Relaxed structures: MgCd2S3

Biaxial strain was applied to MgCd2S3 in the (0001) plane. Positive strain is tensile. Indices refer to the conventional cell of the ordered crystal (P3m1). On the cubic axes of the simpler crystal in which Mg and Cd aren't told apart, (0001) is of the type {111}. The atoms and the rest of the lattice relaxed, so that the only stress is the imposed one.

MgCd2S3 (P3m1), relaxed in PBEsol (VASP):
{"group": "P3m1", "cell": {"a": 4.086, "c": 9.973}, "sites": [["Cd", "1b", "1/3", "2/3", 0.0048], ["Cd", "1c", "2/3", "1/3", 0.6637], ["Mg", "1a", 0, 0, 0.331], ["S", "1a", 0, 0, 0.5759], ["S", "1b", "1/3", "2/3", 0.2582], ["S", "1c", "2/3", "1/3", 0.9165]]}

MgCd2S3 (P3m1), +1.2% biaxial strain in the (0001) plane, relaxed in PBEsol (VASP):
{"group": "P3m1", "cell": {"a": 4.135, "c": 9.867}, "sites": [["Cd", "1b", "1/3", "2/3", 0.0031], ["Cd", "1c", "2/3", "1/3", 0.6618], ["Mg", "1a", 0, 0, 0.3297], ["S", "1a", 0, 0, 0.5775], ["S", "1b", "1/3", "2/3", 0.2598], ["S", "1c", "2/3", "1/3", 0.9181]]}

MgCd2S3 (P3m1), +2.4% biaxial strain in the (0001) plane, relaxed in PBEsol (VASP):
{"group": "P3m1", "cell": {"a": 4.184, "c": 9.764}, "sites": [["Cd", "1b", "1/3", "2/3", 0.0014], ["Cd", "1c", "2/3", "1/3", 0.6601], ["Mg", "1a", 0, 0, 0.3285], ["S", "1a", 0, 0, 0.5791], ["S", "1b", "1/3", "2/3", 0.2613], ["S", "1c", "2/3", "1/3", 0.9196]]}

MgCd2S3 (P3m1), +3.6% biaxial strain in the (0001) plane, relaxed in PBEsol (VASP):
{"group": "P3m1", "cell": {"a": 4.233, "c": 9.661}, "sites": [["Cd", "1b", "1/3", "2/3", 0.9997], ["Cd", "1c", "2/3", "1/3", 0.6583], ["Mg", "1a", 0, 0, 0.3274], ["S", "1a", 0, 0, 0.5807], ["S", "1b", "1/3", "2/3", 0.2629], ["S", "1c", "2/3", "1/3", 0.9211]]}

MgCd2S3 (P3m1), +3.6% biaxial strain in the (0001) plane, other dimensions held, relaxed in PBEsol (VASP):
{"group": "P3m1", "cell": {"a": 4.233, "c": 9.973}, "sites": [["Cd", "1b", "1/3", "2/3", 0.0017], ["Cd", "1c", "2/3", "1/3", 0.6614], ["Mg", "1a", 0, 0, 0.3299], ["S", "1a", 0, 0, 0.5789], ["S", "1b", "1/3", "2/3", 0.2594], ["S", "1c", "2/3", "1/3", 0.9187]]}
